Relaxed structures: TaMo2B2

Films of TaMo2B2 with (100) faces were cut to different thicknesses. Each has the bulk's composition, and bare surfaces. The in-plane lattice was held at the bulk's, and all atoms relaxed.

The (100) surface of TaMo2B2 (P4/mbm), 6.1 Å film, relaxed in r2SCAN (VASP):
10
Lattice="6.097 0 0 0 3.1776 0 0 0 18.1336" pbc="T T F"
Mo 3.977 1.589 6.734
B 2.464 0 7.104
Ta 0.042 0 7.369
B 3.738 0 8.341
Mo 1.974 1.589 8.716
Mo 5.022 1.589 9.417
B 0.689 0 9.792
Ta 3.09 0 10.764
B 5.512 0 11.03
Mo 0.928 1.589 11.399

The (100) surface of TaMo2B2 (P4/mbm), 6.1 Å film, relaxed in PBEsol (Quantum ESPRESSO):
10
Lattice="6.0612 0 0 0 3.1528 0 0 0 18.1336" pbc="T T F"
Mo 3.958 1.576 6.749
B 2.449 0 7.112
Ta 0.04 0 7.376
B 3.716 0 8.35
Mo 1.96 1.576 8.715
Mo 4.99 1.576 9.419
B 0.685 0 9.784
Ta 3.07 0 10.758
B 5.479 0 11.021
Mo 0.927 1.576 11.385

The (100) surface of TaMo2B2 (P4/mbm), 9.1 Å film, relaxed in r2SCAN (VASP):
15
Lattice="6.097 0 0 0 3.1776 0 0 0 21.1641" pbc="T T F"
Mo 4.005 1.589 6.713
B 2.485 0 7.077
Ta 0.047 0 7.38
B 3.798 0 8.282
Mo 1.917 1.589 8.699
Mo 5.067 1.589 9.482
B 0.654 0 9.902
Ta 3.048 0 10.582
B 5.443 0 11.262
Mo 1.03 1.589 11.682
Mo 4.18 1.589 12.465
B 2.299 0 12.882
Ta 6.05 0 13.785
B 3.612 0 14.087
Mo 2.092 1.589 14.452

The (100) surface of TaMo2B2 (P4/mbm), 9.1 Å film, relaxed in PBEsol (Quantum ESPRESSO):
15
Lattice="6.0612 0 0 0 3.1528 0 0 0 21.1641" pbc="T T F"
Mo 3.988 1.576 6.737
B 2.474 0 7.095
Ta 0.048 0 7.393
B 3.779 0 8.301
Mo 1.907 1.576 8.707
Mo 5.043 1.576 9.488
B 0.654 0 9.904
Ta 3.031 0 10.582
B 5.407 0 11.261
Mo 1.019 1.576 11.676
Mo 4.154 1.576 12.458
B 2.282 0 12.863
Ta 6.013 0 13.771
B 3.587 0 14.069
Mo 2.073 1.576 14.428

The (100) surface of TaMo2B2 (P4/mbm), 12.1 Å film, relaxed in r2SCAN (VASP):
20
Lattice="6.097 0 0 0 3.1776 0 0 0 24.1947" pbc="T T F"
Mo 4 1.589 6.702
B 2.467 0 7.062
Ta 0.034 0 7.367
B 3.786 0 8.268
Mo 1.921 1.589 8.69
Mo 5.064 1.589 9.495
B 0.648 0 9.874
Ta 3.041 0 10.584
B 5.422 0 11.224
Mo 1.053 1.589 11.662
Mo 4.101 1.589 12.532
B 2.373 0 12.971
Ta 6.09 0 13.61
B 3.697 0 14.321
Mo 2.016 1.589 14.7
Mo 4.97 1.589 15.504
B 0.738 0 15.927
Ta 3.082 0 16.828
B 5.515 0 17.132
Mo 0.952 1.589 17.493

The (100) surface of TaMo2B2 (P4/mbm), 12.1 Å film, relaxed in PBEsol (Quantum ESPRESSO):
20
Lattice="6.0612 0 0 0 3.1528 0 0 0 24.1947" pbc="T T F"
Mo 3.979 1.576 6.733
B 2.454 0 7.087
Ta 0.032 0 7.39
B 3.764 0 8.295
Mo 1.91 1.576 8.702
Mo 5.037 1.576 9.505
B 0.648 0 9.884
Ta 3.022 0 10.592
B 5.385 0 11.232
Mo 1.044 1.576 11.663
Mo 4.075 1.576 12.531
B 2.355 0 12.963
Ta 6.053 0 13.603
B 3.679 0 14.311
Mo 2.006 1.576 14.69
Mo 4.94 1.576 15.493
B 0.734 0 15.9
Ta 3.063 0 16.804
B 5.484 0 17.108
Mo 0.948 1.576 17.461
